ScAlO3 (R-3)

This crystal was built from GaAlO3 (R-3; itself made from Ga2O3 by substitution) by replacing Ga by Sc.

How was it computed?
Structure relaxed by LDA in the program VASP. Relaxed separately: the machine-learned potential MACE-MPA-0+D3(BJ).

Computing times, on virtual CPUs of a shared server
Method | k-points | One run
LDA (VASP) | 7×7×7 | 3.9 min on 1 CPU
MACE-MPA-0+D3(BJ) | n/a | under 1 s on 1 CPU
One run is the wall time to compute the 10-atom cell from scratch, at fixed geometry with those k-points, plus any analysis of its bands, orbitals and charges, which differs between methods.

In LDA, the conduction edge lies off the points of symmetry and was only roughly located, which at times puts the electron mass 10% or more off.

Where are the atoms?
The crystal is trigonal (R-3). Its primitive cell in POSCAR format:
ScAlO3
1.0
2.4989 1.4427 4.5231
-2.4989 1.4427 4.5231
0 -2.8855 4.5231
O Al Sc
6 2 2
Direct
0.9415 0.5435 0.2801
0.2801 0.9415 0.5435
0.5435 0.2801 0.9415
0.0585 0.4565 0.7199
0.4565 0.7199 0.0585
0.7199 0.0585 0.4565
0.3473 0.3473 0.3473
0.6527 0.6527 0.6527
0.1384 0.1384 0.1384
0.8616 0.8616 0.8616

Sc has 6 O at 2.01 to 2.19 Å; Al has 6 O at 1.88 to 1.96 Å.

What does the calculation predict?
Property | LDA | MACE-MPA-0+D3(BJ)
Band gap (eV) | 4.45 | n/a
Formation energy (eV/atom) | −3.668 | −3.461
Volume per atom (Å³) | 9.78 | 10.09
Bulk modulus (GPa) | 223 | 203
Harmonic-mean electron mass (m_e) | 2.411 | n/a
Shear modulus (GPa) | 105 | 99
Debye temperature from elasticity (K) | 790 | 771

In LDA the gap is indirect; the valence edge is mainly O p; the conduction edge is mainly Sc d.

What is known of its stability?
At 0 K, LDA finds no imaginary vibration at the zone centre.